Relaxed structures: AuAl2

A uniaxial stress strained AuAl2 along [111]. Positive strain is tensile. The atoms and the rest of the lattice relaxed, so that the only stress is the imposed one.

AuAl2 (Fm-3m), relaxed in optB88-vdW (SIESTA):
{"group": "Fm-3m", "cell": {"a": 6.116}, "sites": [["Al", "8c", 0.25, 0.25, 0.25], ["Au", "4a", 0, 0, 0]]}

AuAl2 (Fm-3m), -1% uniaxial strain along [111], relaxed in r2SCAN (our DFT code):
{"group": "R-3m", "cell": {"a": 4.262, "c": 10.306}, "sites": [["Al", "6c", 0, 0, 0.2513], ["Au", "3a", 0, 0, 0]]}

AuAl2 (Fm-3m), -1% uniaxial strain along [111], relaxed in PBEsol (our DFT code):
{"group": "R-3m", "cell": {"a": 4.257, "c": 10.294}, "sites": [["Al", "6c", 0, 0, 0.2513], ["Au", "3a", 0, 0, 0]]}

AuAl2 (Fm-3m), -1% uniaxial strain along [111], relaxed in LAK (VASP):
{"group": "R-3m", "cell": {"a": 4.281, "c": 10.354}, "sites": [["Al", "6c", 0, 0, 0.2513], ["Au", "3a", 0, 0, 0]]}

AuAl2 (Fm-3m), -1% uniaxial strain along [111], relaxed in optB88-vdW (SIESTA):
{"group": "R-3m", "cell": {"a": 4.336, "c": 10.487}, "sites": [["Al", "6c", 0, 0, 0.2512], ["Au", "3a", 0, 0, 0]]}

AuAl2 (Fm-3m), -0.5% uniaxial strain along [111], relaxed in r2SCAN (our DFT code):
{"group": "R-3m", "cell": {"a": 4.256, "c": 10.358}, "sites": [["Al", "6c", 0, 0, 0.2506], ["Au", "3a", 0, 0, 0]]}

AuAl2 (Fm-3m), -0.5% uniaxial strain along [111], relaxed in PBEsol (our DFT code):
{"group": "R-3m", "cell": {"a": 4.251, "c": 10.346}, "sites": [["Al", "6c", 0, 0, 0.2506], ["Au", "3a", 0, 0, 0]]}

AuAl2 (Fm-3m), -0.5% uniaxial strain along [111], relaxed in LAK (VASP):
{"group": "R-3m", "cell": {"a": 4.275, "c": 10.407}, "sites": [["Al", "6c", 0, 0, 0.2506], ["Au", "3a", 0, 0, 0]]}

AuAl2 (Fm-3m), -0.5% uniaxial strain along [111], relaxed in optB88-vdW (SIESTA):
{"group": "R-3m", "cell": {"a": 4.33, "c": 10.54}, "sites": [["Al", "6c", 0, 0, 0.2506], ["Au", "3a", 0, 0, 0]]}

AuAl2 (Fm-3m), +0.5% uniaxial strain along [111], relaxed in r2SCAN (our DFT code):
{"group": "R-3m", "cell": {"a": 4.244, "c": 10.462}, "sites": [["Al", "6c", 0, 0, 0.2494], ["Au", "3a", 0, 0, 0]]}

AuAl2 (Fm-3m), +0.5% uniaxial strain along [111], relaxed in PBEsol (our DFT code):
{"group": "R-3m", "cell": {"a": 4.239, "c": 10.449}, "sites": [["Al", "6c", 0, 0, 0.2494], ["Au", "3a", 0, 0, 0]]}

AuAl2 (Fm-3m), +0.5% uniaxial strain along [111], relaxed in LAK (VASP):
{"group": "R-3m", "cell": {"a": 4.264, "c": 10.511}, "sites": [["Al", "6c", 0, 0, 0.2494], ["Au", "3a", 0, 0, 0]]}

AuAl2 (Fm-3m), +0.5% uniaxial strain along [111], relaxed in optB88-vdW (SIESTA):
{"group": "R-3m", "cell": {"a": 4.319, "c": 10.646}, "sites": [["Al", "6c", 0, 0, 0.2494], ["Au", "3a", 0, 0, 0]]}

AuAl2 (Fm-3m), +1% uniaxial strain along [111], relaxed in r2SCAN (our DFT code):
{"group": "R-3m", "cell": {"a": 4.237, "c": 10.514}, "sites": [["Al", "6c", 0, 0, 0.2487], ["Au", "3a", 0, 0, 0]]}

AuAl2 (Fm-3m), +1% uniaxial strain along [111], relaxed in PBEsol (our DFT code):
{"group": "R-3m", "cell": {"a": 4.232, "c": 10.501}, "sites": [["Al", "6c", 0, 0, 0.2487], ["Au", "3a", 0, 0, 0]]}

AuAl2 (Fm-3m), +1% uniaxial strain along [111], relaxed in LDA (GPAW):
{"group": "R-3m", "cell": {"a": 4.202, "c": 10.428}, "sites": [["Al", "6c", 0, 0, 0.2487], ["Au", "3a", 0, 0, 0]]}

AuAl2 (Fm-3m), +1% uniaxial strain along [111], relaxed in LAK (VASP):
{"group": "R-3m", "cell": {"a": 4.258, "c": 10.564}, "sites": [["Al", "6c", 0, 0, 0.2487], ["Au", "3a", 0, 0, 0]]}

AuAl2 (Fm-3m), +1% uniaxial strain along [111], relaxed in optB88-vdW (SIESTA):
{"group": "R-3m", "cell": {"a": 4.313, "c": 10.699}, "sites": [["Al", "6c", 0, 0, 0.2488], ["Au", "3a", 0, 0, 0]]}

AuAl2 (Fm-3m), +1% uniaxial strain along [111], other dimensions held, relaxed in r2SCAN (our DFT code):
{"group": "R-3m", "cell": {"a": 4.25, "c": 10.514}, "sites": [["Al", "6c", 0, 0, 0.249], ["Au", "3a", 0, 0, 0]]}

AuAl2 (Fm-3m), +1% uniaxial strain along [111], other dimensions held, relaxed in PBEsol (our DFT code):
{"group": "R-3m", "cell": {"a": 4.245, "c": 10.501}, "sites": [["Al", "6c", 0, 0, 0.249], ["Au", "3a", 0, 0, 0]]}

AuAl2 (Fm-3m), +1% uniaxial strain along [111], other dimensions held, relaxed in LAK (VASP):
{"group": "R-3m", "cell": {"a": 4.27, "c": 10.564}, "sites": [["Al", "6c", 0, 0, 0.249], ["Au", "3a", 0, 0, 0]]}

AuAl2 (Fm-3m), +1% uniaxial strain along [111], other dimensions held, relaxed in optB88-vdW (SIESTA):
{"group": "R-3m", "cell": {"a": 4.325, "c": 10.699}, "sites": [["Al", "6c", 0, 0, 0.2491], ["Au", "3a", 0, 0, 0]]}
